Al4P3As (Amm2)

This crystal was modelled from In4P3As (Amm2) by replacing In by Al.

Structure relaxed by LDA in the program Quantum ESPRESSO. Also run on that structure: the hybrid PBE0 (PySCF) and r2SCAN+rVV10 (VASP). Relaxed separately: the machine-learned potential PET-OMat-S.

Computing times, on virtual CPUs of a shared server
Method | k-points | One run
LDA (Quantum ESPRESSO) | 10×6×6 | 1.7 min on 8 CPUs
r2SCAN+rVV10 (VASP) | 10×6×6 | not given
PBE0 (PySCF) | 5×3×3 | not given
PET-OMat-S | n/a | under 1 s on 1 CPU
One run is the wall time to compute the 8-atom cell from scratch, at fixed geometry with those k-points, plus any analysis of its bands, orbitals and charges, which differs between methods.

The PBE0 k-mesh misses a band edge, which was reached by a step of 0.57 eV along the LDA bands. The formation energy's elemental references include orthorhombic P. The hardness isn't simulated, but is estimated as 0.151 times the shear modulus, by Teter's empirical rule. In tests on known covalent crystals, that was typically within 20% of the measured hardness, and at times 50% off. It leaves out the hardening of real samples by alloying, dopants and other defects.

The crystal is orthorhombic, Amm2 (No. 38), with a = 3.876 Å, b = 7.754 Å, c = 10.965 Å. Its sites are P 4d (0, 0.249, 0.1250), 2b (1/2, 0, 0.8752); As 2b (1/2, 0, 0.3746); Al 2a (0, 0, 0.9996), 4e (1/2, 0.255, 0.2479), 2a (0, 0, 0.5047).

At 0 K, LDA in the program VASP finds no imaginary vibration at the zone centre.

Band gap (eV): LDA gives 1.16, PBE0 gives 2.72, r2SCAN+rVV10 gives 1.56
Formation energy (eV/atom): LDA gives −0.565, PET-OMat-S gives −0.586
Volume per atom (Å³): LDA gives 20.60, PET-OMat-S gives 21.51
Bulk modulus (GPa): PET-OMat-S gives 79
Vickers hardness estimate (GPa): PET-OMat-S gives 6.7
Harmonic-mean electron mass (m_e): LDA gives 0.298, r2SCAN+rVV10 gives 0.300

In LDA the gap is indirect; the valence edge is mainly As p and P p.